Relaxed structures: HgZn4S3Se2

Films of HgZn4S3Se2 with (100) faces were cut to different thicknesses. Each has the bulk's composition, and bare surfaces. Indices refer to the conventional cell of the ordered crystal (Imm2). On the tetragonal axes of the simpler crystal in which S and Se aren't told apart, (100) is of the type {100}. The in-plane lattice was held at the bulk's, and all atoms relaxed.

HgZn4S3Se2 (Imm2), relaxed in LDA (CP2K):
{"group": "Imm2", "cell": {"a": 3.894, "b": 3.894, "c": 27.765}, "sites": [["Hg", "2a", 0, 0, 0.4022], ["S", "2b", 0, 0.5, 0.0499], ["S", "2b", 0, 0.5, 0.4593], ["S", "2b", 0, 0.5, 0.8451], ["Se", "2b", 0, 0.5, 0.2489], ["Se", "2b", 0, 0.5, 0.6468], ["Zn", "2a", 0, 0, 0.0042], ["Zn", "2a", 0, 0, 0.1978], ["Zn", "2a", 0, 0, 0.5956], ["Zn", "2a", 0, 0, 0.8001]]}

The (100) surface of HgZn4S3Se2 (Imm2), 3.9 Å film, relaxed in HSE06 (our DFT code):
20
Lattice="28.2698 0 0 0 3.9758 0 0 0 14.964" pbc="T T F"
Se 4.176 0 6.138
Se 20.924 0 6.168
S 9.393 0 6.365
S 26.767 0 6.41
S 15.461 0 6.637
Zn 3.124 1.988 6.973
Zn 19.962 1.988 7.112
Zn 8.533 1.988 7.166
Zn 14.499 1.988 7.288
Hg 25.577 1.988 7.265
Zn 0.364 0 7.676
Hg 11.442 0 7.699
Zn 22.668 0 7.798
Zn 5.827 0 7.852
Zn 17.259 0 7.991
S 1.326 1.988 8.327
S 12.632 1.988 8.554
S 23.528 1.988 8.599
Se 6.789 1.988 8.796
Se 18.311 1.988 8.826

The (100) surface of HgZn4S3Se2 (Imm2), 3.9 Å film, relaxed in PBEsol (our DFT code):
20
Lattice="27.9792 0 0 0 3.9278 0 0 0 14.964" pbc="T T F"
Se 4.102 0 6.161
Se 20.715 0 6.177
S 9.283 0 6.331
S 26.522 0 6.443
S 15.308 0 6.554
Zn 3.081 1.964 7.043
Zn 19.759 1.964 7.134
Zn 8.443 1.964 7.159
Zn 14.362 1.964 7.233
Hg 25.315 1.964 7.312
Zn 0.372 0 7.732
Hg 11.325 0 7.652
Zn 5.77 0 7.83
Zn 22.433 0 7.805
Zn 17.07 0 7.921
S 1.318 1.964 8.41
S 12.533 1.964 8.521
S 23.273 1.964 8.633
Se 6.726 1.964 8.787
Se 18.092 1.964 8.803

The (100) surface of HgZn4S3Se2 (Imm2), 3.9 Å film, relaxed in r2SCAN (our DFT code):
20
Lattice="28.2024 0 0 0 3.9506 0 0 0 14.964" pbc="T T F"
Se 4.154 0 6.158
Se 20.873 0 6.175
S 9.347 0 6.35
S 26.731 0 6.425
S 15.432 0 6.607
Zn 3.117 1.975 7.01
Zn 19.917 1.975 7.122
Zn 8.503 1.975 7.166
Zn 14.478 1.975 7.267
Hg 25.511 1.975 7.299
Zn 0.377 0 7.697
Hg 11.409 0 7.665
Zn 5.816 0 7.842
Zn 22.605 0 7.798
Zn 17.219 0 7.954
S 1.33 1.975 8.357
S 12.63 1.975 8.539
S 23.448 1.975 8.614
Se 6.772 1.975 8.789
Se 18.255 1.975 8.806

The (100) surface of HgZn4S3Se2 (Imm2), 3.9 Å film, relaxed in LDA (CP2K):
20
Lattice="27.7654 0 0 0 3.8944 0 0 0 14.964" pbc="T T F"
Se 4.14 0 6.129
Se 20.556 0 6.145
S 9.191 0 6.344
S 26.283 0 6.387
S 15.193 0 6.677
Zn 3.091 1.947 6.968
Zn 19.617 1.947 7.113
Zn 8.365 1.947 7.182
Zn 14.242 1.947 7.331
Hg 25.09 1.947 7.278
Zn 0.36 0 7.633
Hg 11.208 0 7.686
Zn 22.248 0 7.782
Zn 5.734 0 7.851
Zn 16.973 0 7.996
S 1.31 1.947 8.287
S 12.401 1.947 8.577
S 23.073 1.947 8.62
Se 6.673 1.947 8.819
Se 18.022 1.947 8.835

The (100) surface of HgZn4S3Se2 (Imm2), 5.9 Å film, relaxed in HSE06 (our DFT code):
30
Lattice="28.2698 0 0 0 3.9758 0 0 0 16.9281" pbc="T T F"
Se 4.169 0 6.32
S 9.707 0 6.283
Se 21.183 0 6.308
S 27.066 0 6.401
S 15.451 0 6.452
Zn 8.682 1.988 6.789
Zn 2.982 1.988 6.891
Zn 14.398 1.988 6.889
Zn 19.983 1.988 6.85
Hg 25.701 1.988 6.856
Zn 5.417 0 8.464
Hg 11.05 0 8.464
Zn 16.677 0 8.464
Zn 22.412 0 8.464
Zn 28.214 0 8.464
S 1.289 1.988 8.464
Se 6.915 1.988 8.464
S 12.7 1.988 8.464
Se 18.169 1.988 8.464
S 23.757 1.988 8.464
Zn 2.982 1.988 10.038
Zn 14.398 1.988 10.039
Zn 8.682 1.988 10.139
Zn 19.983 1.988 10.078
Hg 25.701 1.988 10.072
S 15.451 0 10.476
S 27.066 0 10.528
Se 4.169 0 10.608
S 9.707 0 10.645
Se 21.183 0 10.62

The (100) surface of HgZn4S3Se2 (Imm2), 5.9 Å film, relaxed in PBEsol (our DFT code):
30
Lattice="27.9792 0 0 0 3.9278 0 0 0 16.9281" pbc="T T F"
Se 4.147 0 6.326
S 9.607 0 6.271
Se 20.965 0 6.318
S 26.822 0 6.408
S 15.292 0 6.457
Zn 8.605 1.964 6.83
Zn 2.977 1.964 6.941
Zn 14.254 1.964 6.939
Zn 19.781 1.964 6.905
Hg 25.444 1.964 6.905
Zn 5.348 0 8.464
Hg 10.891 0 8.464
Zn 16.474 0 8.464
Zn 22.154 0 8.464
Zn 27.924 0 8.464
S 1.274 1.964 8.464
Se 6.835 1.964 8.464
S 12.549 1.964 8.464
Se 17.954 1.964 8.464
S 23.482 1.964 8.464
Zn 2.977 1.964 9.987
Zn 14.254 1.964 9.989
Zn 19.781 1.964 10.023
Hg 25.444 1.964 10.023
Zn 8.605 1.964 10.098
S 15.292 0 10.471
S 26.822 0 10.52
Se 4.147 0 10.602
Se 20.965 0 10.61
S 9.607 0 10.657

The (100) surface of HgZn4S3Se2 (Imm2), 5.9 Å film, relaxed in r2SCAN (our DFT code):
30
Lattice="28.2024 0 0 0 3.9506 0 0 0 16.9281" pbc="T T F"
Se 4.168 0 6.328
S 9.665 0 6.267
Se 21.121 0 6.317
S 27.04 0 6.406
S 15.415 0 6.459
Zn 8.66 1.975 6.807
Zn 2.994 1.975 6.919
Zn 14.373 1.975 6.92
Zn 19.935 1.975 6.882
Hg 25.643 1.975 6.883
Zn 5.402 0 8.464
Hg 10.986 0 8.464
Zn 16.626 0 8.464
Zn 22.337 0 8.464
Zn 28.161 0 8.464
S 1.297 1.975 8.464
Se 6.895 1.975 8.464
S 12.671 1.975 8.464
Se 18.114 1.975 8.464
S 23.671 1.975 8.464
Zn 2.994 1.975 10.009
Zn 14.373 1.975 10.008
Zn 19.935 1.975 10.047
Hg 25.643 1.975 10.045
Zn 8.66 1.975 10.121
S 15.415 0 10.469
S 27.04 0 10.522
Se 4.168 0 10.6
Se 21.121 0 10.611
S 9.665 0 10.662

The (100) surface of HgZn4S3Se2 (Imm2), 5.9 Å film, relaxed in LDA (CP2K):
30
Lattice="27.7654 0 0 0 3.8944 0 0 0 16.9281" pbc="T T F"
Se 4.122 0 6.341
S 9.537 0 6.278
Se 20.805 0 6.333
S 26.634 0 6.423
S 15.174 0 6.473
Zn 8.541 1.947 6.842
Zn 19.621 1.947 6.919
Hg 25.256 1.947 6.93
Zn 2.953 1.947 6.956
Zn 14.138 1.947 6.952
Zn 5.314 0 8.464
Hg 10.802 0 8.464
Zn 16.341 0 8.464
Zn 21.981 0 8.464
Zn 27.72 0 8.464
S 1.263 1.947 8.464
Se 6.784 1.947 8.464
S 12.445 1.947 8.464
Se 17.806 1.947 8.464
S 23.288 1.947 8.464
Zn 2.953 1.947 9.972
Zn 14.138 1.947 9.976
Zn 19.621 1.947 10.009
Hg 25.256 1.947 9.999
Zn 8.541 1.947 10.086
S 15.174 0 10.455
S 26.634 0 10.505
Se 4.122 0 10.587
S 9.537 0 10.65
Se 20.805 0 10.595

The (100) surface of HgZn4S3Se2 (Imm2), 7.9 Å film, relaxed in HSE06 (our DFT code):
40
Lattice="28.2698 0 0 0 3.9758 0 0 0 18.8921" pbc="T T F"
S 9.654 0 6.229
Se 21.19 0 6.204
Se 4.123 0 6.313
S 15.439 0 6.41
S 27.096 0 6.376
Zn 8.681 1.988 6.87
Zn 20.052 1.988 6.877
Zn 3.009 1.988 7.039
Zn 14.454 1.988 6.984
Hg 25.77 1.988 6.989
Hg 11.2 0 8.182
Zn 22.524 0 8.248
Zn 5.497 0 8.323
Zn 16.784 0 8.297
Zn 0.012 0 8.353
Se 6.951 1.988 8.538
S 12.767 1.988 8.544
Se 18.237 1.988 8.46
S 23.803 1.988 8.48
S 1.319 1.988 8.585
S 15.454 0 10.307
S 26.902 0 10.348
Se 4.102 0 10.432
S 9.668 0 10.412
Se 21.086 0 10.354
Zn 14.147 1.988 10.539
Zn 2.649 1.988 10.595
Zn 8.389 1.988 10.644
Zn 19.632 1.988 10.569
Hg 25.335 1.988 10.71
Zn 0.319 0 11.909
Hg 11.635 0 11.903
Zn 17.144 0 11.853
Zn 5.918 0 12.015
Zn 22.816 0 12.022
S 1.304 1.988 12.482
S 12.961 1.988 12.516
Se 18.258 1.988 12.579
Se 7.055 1.988 12.688
S 23.789 1.988 12.663

The (100) surface of HgZn4S3Se2 (Imm2), 7.9 Å film, relaxed in PBEsol (our DFT code):
40
Lattice="27.9792 0 0 0 3.9278 0 0 0 18.8921" pbc="T T F"
S 9.56 0 6.24
Se 20.97 0 6.221
Se 4.093 0 6.327
S 15.289 0 6.436
S 26.84 0 6.386
Zn 8.615 1.964 6.922
Zn 19.853 1.964 6.935
Hg 25.511 1.964 7.045
Zn 3 1.964 7.091
Zn 14.323 1.964 7.05
Hg 11.061 0 8.217
Zn 5.43 0 8.333
Zn 16.597 0 8.322
Zn 22.264 0 8.262
Zn 0.01 0 8.359
Se 18.041 1.964 8.484
S 23.53 1.964 8.489
S 1.301 1.964 8.591
Se 6.874 1.964 8.551
S 12.639 1.964 8.576
S 15.291 0 10.301
Se 20.864 0 10.341
S 26.629 0 10.316
Se 4.052 0 10.408
S 9.54 0 10.403
Zn 14 1.964 10.534
Zn 2.607 1.964 10.571
Zn 8.274 1.964 10.631
Zn 19.42 1.964 10.559
Hg 25.051 1.964 10.675
Zn 0.333 0 11.842
Hg 11.522 0 11.847
Zn 16.989 0 11.801
Zn 5.864 0 11.957
Zn 22.605 0 11.971
S 1.3 1.964 12.456
S 12.851 1.964 12.506
Se 18.082 1.964 12.565
Se 6.98 1.964 12.672
S 23.55 1.964 12.652

The (100) surface of HgZn4S3Se2 (Imm2), 7.9 Å film, relaxed in r2SCAN (our DFT code):
40
Lattice="28.2024 0 0 0 3.9506 0 0 0 18.8921" pbc="T T F"
S 9.605 0 6.226
Se 21.131 0 6.216
Se 4.12 0 6.328
S 15.403 0 6.432
S 27.064 0 6.375
Zn 8.656 1.975 6.899
Zn 20.009 1.975 6.906
Zn 14.434 1.975 7.029
Hg 25.713 1.975 7.029
Zn 3.018 1.975 7.065
Hg 11.163 0 8.172
Zn 0.026 0 8.345
Zn 5.475 0 8.335
Zn 16.74 0 8.31
Zn 22.453 0 8.252
Se 6.926 1.975 8.546
Se 18.19 1.975 8.463
S 23.721 1.975 8.485
S 1.325 1.975 8.585
S 12.751 1.975 8.571
S 15.426 0 10.307
Se 21.027 0 10.346
S 26.852 0 10.321
Se 4.089 0 10.43
S 9.619 0 10.407
Zn 14.127 1.975 10.547
Zn 2.639 1.975 10.583
Zn 8.352 1.975 10.64
Zn 19.576 1.975 10.557
Hg 25.264 1.975 10.72
Zn 17.119 0 11.828
Zn 0.333 0 11.863
Hg 11.612 0 11.863
Zn 5.908 0 11.986
Zn 22.758 0 11.993
S 1.302 1.975 12.46
S 12.963 1.975 12.517
Se 18.221 1.975 12.564
Se 7.03 1.975 12.676
S 23.706 1.975 12.667

The (100) surface of HgZn4S3Se2 (Imm2), 7.9 Å film, relaxed in LDA (CP2K):
40
Lattice="27.7654 0 0 0 3.8944 0 0 0 18.8921" pbc="T T F"
Se 20.817 0 6.24
S 9.499 0 6.259
Se 4.062 0 6.355
S 26.655 0 6.411
S 15.174 0 6.454
Zn 8.562 1.947 6.94
Zn 19.695 1.947 6.941
Zn 2.966 1.947 7.106
Zn 14.204 1.947 7.053
Hg 25.327 1.947 7.075
Hg 10.967 0 8.252
Zn 16.466 0 8.33
Zn 22.083 0 8.281
Zn 0.014 0 8.38
Zn 5.385 0 8.356
Se 17.9 1.947 8.482
S 23.339 1.947 8.493
S 1.29 1.947 8.604
Se 6.822 1.947 8.553
S 12.545 1.947 8.582
S 15.172 0 10.288
Se 20.705 0 10.339
S 26.427 0 10.31
Se 4.018 0 10.41
S 9.456 0 10.399
Zn 13.896 1.947 10.512
Zn 19.268 1.947 10.537
Zn 2.583 1.947 10.562
Zn 8.201 1.947 10.611
Hg 24.85 1.947 10.641
Zn 0.321 0 11.839
Hg 11.444 0 11.818
Zn 16.848 0 11.786
Zn 5.813 0 11.951
Zn 22.444 0 11.952
S 1.291 1.947 12.438
S 12.772 1.947 12.481
Se 17.945 1.947 12.537
S 23.381 1.947 12.633
Se 6.934 1.947 12.652
